Computed properties of La2Pd3CuAl4 (P-4m2)

The starting structure is a calculated one from the Alexandria database (agm004529518).

How was it computed?
We optimised the atoms and lattice with plane-wave r2SCAN in VASP, keeping the symmetry. We then ran all-electron LDA (VWN) (FLEUR) on the result. For comparison we relaxed it with PBEsol (VASP) and the machine-learned potential PET-OMAD-S.

Computing times, on virtual CPUs of a shared Intel Xeon server
Method | k-points | One run
r2SCAN (VASP) | 7×7×3 | not given
r2SCAN (GPAW) | 7×7×3 | 9.8 min on 8 CPUs
PBEsol (VASP) | 7×7×3 | not given
LDA (VWN) (FLEUR) | 7×7×3 | not given
rMS-RPBEl (VASP) | 7×7×3 | not given
PET-OMAD-S | n/a | under 1 s on 1 CPU
One run is the wall time to compute the 10-atom cell from scratch, at fixed geometry with those k-points, plus any analysis of its bands, orbitals and charges, which differs between methods.

The density of states is a broadened average over interpolated bands, and can be 20% or more from the value at the Fermi level itself.

Where are the atoms?
The crystal is tetragonal (P-4m2). Its primitive cell in extended XYZ format, in Å:
10
Lattice="4.4113 0 0 0 4.4113 0 0 0 10.0264" pbc="T T T"
Al 2.206 2.206 5.013
Al 0 0 5.013
Al 0 2.206 8.815
Al 2.206 0 1.211
Cu 2.206 2.206 0
Pd 0 0 0
Pd 0 2.206 6.307
Pd 2.206 0 3.719
La 0 2.206 2.444
La 2.206 0 7.582

What is known of its stability?
At 0 K, PET-OMAD-S finds no imaginary vibration in a supercell of 40 atoms.

What does the calculation predict?
Formation energy (eV/atom): r2SCAN gives −0.781, PBEsol gives −0.731, PET-OMAD-S gives −0.705
Volume per atom (Å³): r2SCAN gives 19.51, PBEsol gives 19.07, PET-OMAD-S gives 19.03
Bulk modulus (GPa): PET-OMAD-S gives 94
Density of states at E_F (states/eV per atom): r2SCAN gives 0.65, PBEsol gives 0.71, LDA (VWN) gives 0.73

It has no band gap in r2SCAN. With 9×9×4 k-points in place of 7×7×3, r2SCAN gives a density of states at E_F of 0.72 states/eV per atom.